Relaxed structures: CdZn3SeTe3

In CdZn3SeTe3 at 2 GPa, every Zn atom was replaced by Be or Mg. Each began in the structure of CdZn3SeTe3, and the atoms and the lattice relaxed at 2 GPa within its symmetry.

CdZn3SeTe3 (R3m), at 2 GPa, relaxed in LDA (VASP):
{"group": "R3m", "cell": {"a": 4.207, "c": 41.154}, "sites": [["Cd", "3a", 0, 0, 0.1279], ["Se", "3a", 0, 0, 0.8161], ["Te", "3a", 0, 0, 0.0612], ["Te", "3a", 0, 0, 0.3113], ["Te", "3a", 0, 0, 0.5615], ["Zn", "3a", 0, 0, 0.3738], ["Zn", "3a", 0, 0, 0.6239], ["Zn", "3a", 0, 0, 0.8742]]}

CdZn3SeTe3 (R3m), at 2 GPa, relaxed in SCAN+rVV10 (VASP):
{"group": "R3m", "cell": {"a": 4.243, "c": 41.618}, "sites": [["Cd", "3a", 0, 0, 0.8723], ["Se", "3a", 0, 0, 0.1835], ["Te", "3a", 0, 0, 0.4383], ["Te", "3a", 0, 0, 0.6888], ["Te", "3a", 0, 0, 0.939], ["Zn", "3a", 0, 0, 0.1254], ["Zn", "3a", 0, 0, 0.376], ["Zn", "3a", 0, 0, 0.6267]]}

CdZn3SeTe3 (R3m), at 2 GPa, relaxed in r2SCAN+D3(BJ) (our DFT code):
{"group": "R3m", "cell": {"a": 4.252, "c": 41.621}, "sites": [["Cd", "3a", 0, 0, 0.128], ["Se", "3a", 0, 0, 0.8162], ["Te", "3a", 0, 0, 0.0613], ["Te", "3a", 0, 0, 0.3113], ["Te", "3a", 0, 0, 0.5615], ["Zn", "3a", 0, 0, 0.3737], ["Zn", "3a", 0, 0, 0.6239], ["Zn", "3a", 0, 0, 0.8742]]}

CdZn3SeTe3 (R3m), at 2 GPa, relaxed in HSE06 (our DFT code):
{"group": "R3m", "cell": {"a": 4.291, "c": 42.004}, "sites": [["Cd", "3a", 0, 0, 0.1281], ["Se", "3a", 0, 0, 0.8158], ["Te", "3a", 0, 0, 0.0615], ["Te", "3a", 0, 0, 0.3114], ["Te", "3a", 0, 0, 0.5614], ["Zn", "3a", 0, 0, 0.3739], ["Zn", "3a", 0, 0, 0.6239], ["Zn", "3a", 0, 0, 0.874]]}

CdZn3SeTe3 (R3m), at 2 GPa, relaxed in revPBE0 (our DFT code):
{"group": "R3m", "cell": {"a": 4.314, "c": 42.245}, "sites": [["Cd", "3a", 0, 0, 0.1281], ["Se", "3a", 0, 0, 0.8159], ["Te", "3a", 0, 0, 0.0615], ["Te", "3a", 0, 0, 0.3114], ["Te", "3a", 0, 0, 0.5614], ["Zn", "3a", 0, 0, 0.3739], ["Zn", "3a", 0, 0, 0.6239], ["Zn", "3a", 0, 0, 0.874]]}

CdBe3SeTe3 (R3m), at 2 GPa, relaxed in r2SCAN (our DFT code):
{"group": "R3m", "cell": {"a": 4.024, "c": 39.871}, "sites": [["Be", "3a", 0, 0, 0.3709], ["Be", "3a", 0, 0, 0.6237], ["Be", "3a", 0, 0, 0.8765], ["Cd", "3a", 0, 0, 0.1267], ["Se", "3a", 0, 0, 0.8216], ["Te", "3a", 0, 0, 0.0572], ["Te", "3a", 0, 0, 0.3103], ["Te", "3a", 0, 0, 0.5632]]}

CdBe3SeTe3 (R3m), at 2 GPa, relaxed in PBEsol (our DFT code):
{"group": "R3m", "cell": {"a": 3.988, "c": 39.51}, "sites": [["Be", "3a", 0, 0, 0.1233], ["Be", "3a", 0, 0, 0.3762], ["Be", "3a", 0, 0, 0.629], ["Cd", "3a", 0, 0, 0.8735], ["Se", "3a", 0, 0, 0.1784], ["Te", "3a", 0, 0, 0.4368], ["Te", "3a", 0, 0, 0.6898], ["Te", "3a", 0, 0, 0.9429]]}

CdBe3SeTe3 (R3m), at 2 GPa, relaxed in SCAN+rVV10 (VASP):
{"group": "R3m", "cell": {"a": 4.005, "c": 39.698}, "sites": [["Be", "3a", 0, 0, 0.1234], ["Be", "3a", 0, 0, 0.3762], ["Be", "3a", 0, 0, 0.629], ["Cd", "3a", 0, 0, 0.8737], ["Se", "3a", 0, 0, 0.1784], ["Te", "3a", 0, 0, 0.4368], ["Te", "3a", 0, 0, 0.6897], ["Te", "3a", 0, 0, 0.9428]]}

CdBe3SeTe3 (R3m), at 2 GPa, relaxed in HSE06 (our DFT code):
{"group": "R3m", "cell": {"a": 4.011, "c": 39.769}, "sites": [["Be", "3a", 0, 0, 0.1233], ["Be", "3a", 0, 0, 0.3763], ["Be", "3a", 0, 0, 0.6293], ["Cd", "3a", 0, 0, 0.8734], ["Se", "3a", 0, 0, 0.1782], ["Te", "3a", 0, 0, 0.4367], ["Te", "3a", 0, 0, 0.6898], ["Te", "3a", 0, 0, 0.9431]]}

CdBe3SeTe3 (R3m), at 2 GPa, relaxed in revPBE0 (our DFT code):
{"group": "R3m", "cell": {"a": 4.032, "c": 39.969}, "sites": [["Be", "3a", 0, 0, 0.3707], ["Be", "3a", 0, 0, 0.6237], ["Be", "3a", 0, 0, 0.8767], ["Cd", "3a", 0, 0, 0.1267], ["Se", "3a", 0, 0, 0.8217], ["Te", "3a", 0, 0, 0.057], ["Te", "3a", 0, 0, 0.3102], ["Te", "3a", 0, 0, 0.5633]]}

CdMg3SeTe3 (R3m), at 2 GPa, relaxed in r2SCAN (our DFT code):
{"group": "R3m", "cell": {"a": 4.443, "c": 43.438}, "sites": [["Cd", "3a", 0, 0, 0.1287], ["Mg", "3a", 0, 0, 0.3759], ["Mg", "3a", 0, 0, 0.6236], ["Mg", "3a", 0, 0, 0.8715], ["Se", "3a", 0, 0, 0.8131], ["Te", "3a", 0, 0, 0.0644], ["Te", "3a", 0, 0, 0.3125], ["Te", "3a", 0, 0, 0.5603]]}

CdMg3SeTe3 (R3m), at 2 GPa, relaxed in PBEsol (our DFT code):
{"group": "R3m", "cell": {"a": 4.415, "c": 43.262}, "sites": [["Cd", "3a", 0, 0, 0.1288], ["Mg", "3a", 0, 0, 0.376], ["Mg", "3a", 0, 0, 0.6235], ["Mg", "3a", 0, 0, 0.8712], ["Se", "3a", 0, 0, 0.8127], ["Te", "3a", 0, 0, 0.0648], ["Te", "3a", 0, 0, 0.3127], ["Te", "3a", 0, 0, 0.5603]]}

CdMg3SeTe3 (R3m), at 2 GPa, relaxed in LDA (VASP):
{"group": "R3m", "cell": {"a": 4.379, "c": 42.917}, "sites": [["Cd", "3a", 0, 0, 0.1288], ["Mg", "3a", 0, 0, 0.376], ["Mg", "3a", 0, 0, 0.6235], ["Mg", "3a", 0, 0, 0.8712], ["Se", "3a", 0, 0, 0.8127], ["Te", "3a", 0, 0, 0.0648], ["Te", "3a", 0, 0, 0.3127], ["Te", "3a", 0, 0, 0.5603]]}

CdMg3SeTe3 (R3m), at 2 GPa, relaxed in SCAN+rVV10 (VASP):
{"group": "R3m", "cell": {"a": 4.424, "c": 43.246}, "sites": [["Cd", "3a", 0, 0, 0.8715], ["Mg", "3a", 0, 0, 0.1285], ["Mg", "3a", 0, 0, 0.3763], ["Mg", "3a", 0, 0, 0.6241], ["Se", "3a", 0, 0, 0.1869], ["Te", "3a", 0, 0, 0.4396], ["Te", "3a", 0, 0, 0.6874], ["Te", "3a", 0, 0, 0.9357]]}

CdMg3SeTe3 (R3m), at 2 GPa, relaxed in r2SCAN+D3(BJ) (our DFT code):
{"group": "R3m", "cell": {"a": 4.419, "c": 43.206}, "sites": [["Cd", "3a", 0, 0, 0.1288], ["Mg", "3a", 0, 0, 0.3758], ["Mg", "3a", 0, 0, 0.6236], ["Mg", "3a", 0, 0, 0.8715], ["Se", "3a", 0, 0, 0.8131], ["Te", "3a", 0, 0, 0.0644], ["Te", "3a", 0, 0, 0.3125], ["Te", "3a", 0, 0, 0.5603]]}

CdMg3SeTe3 (R3m), at 2 GPa, relaxed in HSE06 (our DFT code):
{"group": "R3m", "cell": {"a": 4.441, "c": 43.479}, "sites": [["Cd", "3a", 0, 0, 0.1287], ["Mg", "3a", 0, 0, 0.3757], ["Mg", "3a", 0, 0, 0.6236], ["Mg", "3a", 0, 0, 0.8715], ["Se", "3a", 0, 0, 0.8132], ["Te", "3a", 0, 0, 0.0643], ["Te", "3a", 0, 0, 0.3125], ["Te", "3a", 0, 0, 0.5604]]}

CdMg3SeTe3 (R3m), at 2 GPa, relaxed in revPBE0 (our DFT code):
{"group": "R3m", "cell": {"a": 4.466, "c": 43.733}, "sites": [["Cd", "3a", 0, 0, 0.1286], ["Mg", "3a", 0, 0, 0.3757], ["Mg", "3a", 0, 0, 0.6236], ["Mg", "3a", 0, 0, 0.8716], ["Se", "3a", 0, 0, 0.8132], ["Te", "3a", 0, 0, 0.0643], ["Te", "3a", 0, 0, 0.3125], ["Te", "3a", 0, 0, 0.5604]]}
